NbZrGe2O8 (Pmm2)

This crystal was derived from HfZrTi2O8 (Pmm2; itself made from ZrO2 by substitution) by replacing Ti by Ge, then replacing Hf by Nb.

The geometry is from PBE+D3(BJ) (VASP, 520 eV cutoff) under symmetry constraints.

Computing times, on virtual CPUs of a shared server
Method | k-points | One run
PBE+D3(BJ) (VASP) | 9×10×3 | 3.4 min on 2 CPUs
One run is the wall time to compute the 12-atom cell from scratch, at fixed geometry with those k-points, plus any analysis of its bands, orbitals and charges, which differs between methods.

A machine-learned potential finds that this structure, once disturbed, distorts and gains at least 85 meV per atom. The density of states is a broadened average over interpolated bands, and can be 20% or more from the value at the Fermi level itself. The orbitals' densities at the program's own Fermi level add up to more than the PBE+D3(BJ) density of states. Two such values in three are over 10% too low, and some by half.

Property | PBE+D3(BJ)
Formation energy (eV/atom) | −2.177
Volume per atom (Å³) | 10.72
Density of states within 0.4 eV of E_F (states/eV per atom) | 0.20

It has no band gap in PBE+D3(BJ), and the states at the Fermi level are mainly Nb d and O p.

The crystal is orthorhombic (Pmm2). Its primitive cell in fractional coordinates:
a, b, c = 3.422, 3.526, 10.66 Å; α, β, γ = 90°, 90°, 90°
O 0 0.5 0.1595
O 0 0.5 0.4184
O 0.5 0 0.3471
O 0.5 0 0.0796
O 0 0.5 0.6645
O 0 0.5 0.915
O 0.5 0 0.8285
O 0.5 0 0.5823
Ge 0 0 0.9917
Ge 0.5 0.5 0.7631
Zr 0.5 0.5 0.2474
Nb 0 0 0.503